Relaxed structures: Al4C3

In Al4C3, every Al atom was replaced by Sc, Au or Tl. Each began in the structure of Al4C3, and the atoms and the lattice relaxed within its symmetry.

Au4C3 (R-3m), unstable to distortion according to a learned potential, relaxed in LDA:
{"group": "R-3m", "cell": {"a": 3.185, "c": 32.873}, "sites": [["Au", "6c", 0, 0, 0.1312], ["Au", "6c", 0, 0, 0.2939], ["C", "3a", 0, 0, 0], ["C", "6c", 0, 0, 0.2323]]}
